Computed properties of BiAs2GaSe2Te4 (Pm)

BiAs2GaSe2Te4 was built from Bi3SbSe2Te4 (R3m; itself made from Bi2Te3 by substitution) by replacing 66.7% of the Bi by As in an ordered pattern, then replacing Sb by Ga.

Method
VASP relaxed the cell in r2SCAN+rVV10, with PBE PAW potentials (Ga_d, As, Se, Te, Bi_d), a 450 eV cutoff, Gaussian smearing of 0.02 eV. That geometry also served for the hybrid HSE06 (VASP) and MVS (VASP).

Computing times, on virtual CPUs of a shared Intel Xeon server
Method | k-points | One run
r2SCAN+rVV10 (VASP) | 5×3×1 | 5.3 min on 6 CPUs
MVS (VASP) | 5×3×1 | 14 min on 1 CPU
HSE06 (VASP) | 3×2×1 | 4.1 min on 12 CPUs
B3LYP (VASP) | 3×2×1 | 4.5 min on 12 CPUs
One run is the wall time to compute the 20-atom cell from scratch, at fixed geometry with those k-points, plus any analysis of its bands, orbitals and charges, which differs between methods.

Spin-orbit coupling is left out of the properties listed below, though the crystal holds Bi and Te. MVS is the meta-GGA “made very simple”, a forerunner of SCAN.

Structure
The crystal is monoclinic (Pm). Its primitive cell in POSCAR format:
BiAs2GaSe2Te4
1.0
-2.0039 -3.4709 0
-6.2636 3.6163 0.1076
2.3313 -1.346 -19.5179
Se Ga Te As Bi
4 2 8 4 2
Direct
0 0.0615 0.3133
0.5 0.6301 0.328
0.5 0.1304 0.8353
0 0.6433 0.8285
0 0.646 0.0963
0.5 0.1495 0.0993
0.5 0.8555 0.1653
0 0.3606 0.1678
0 0.0319 0.9963
0.5 0.5355 0.9941
0 0.9521 0.694
0.5 0.4097 0.6891
0.5 0.0165 0.4988
0 0.512 0.493
0 0.2794 0.9057
0.5 0.7903 0.8991
0 0.2111 0.6092
0 0.7879 0.4032
0.5 0.7202 0.5989
0.5 0.2767 0.385

Ga has 5 Te at 2.65 to 2.89 Å.

Properties
Property | Method and value
Band gap (eV) | r2SCAN+rVV10 gives 0.05, HSE06 gives 0.31, MVS gives 0.38
Formation energy (eV/atom) | r2SCAN+rVV10 gives −0.122
Volume per atom (Å³) | r2SCAN+rVV10 gives 28.23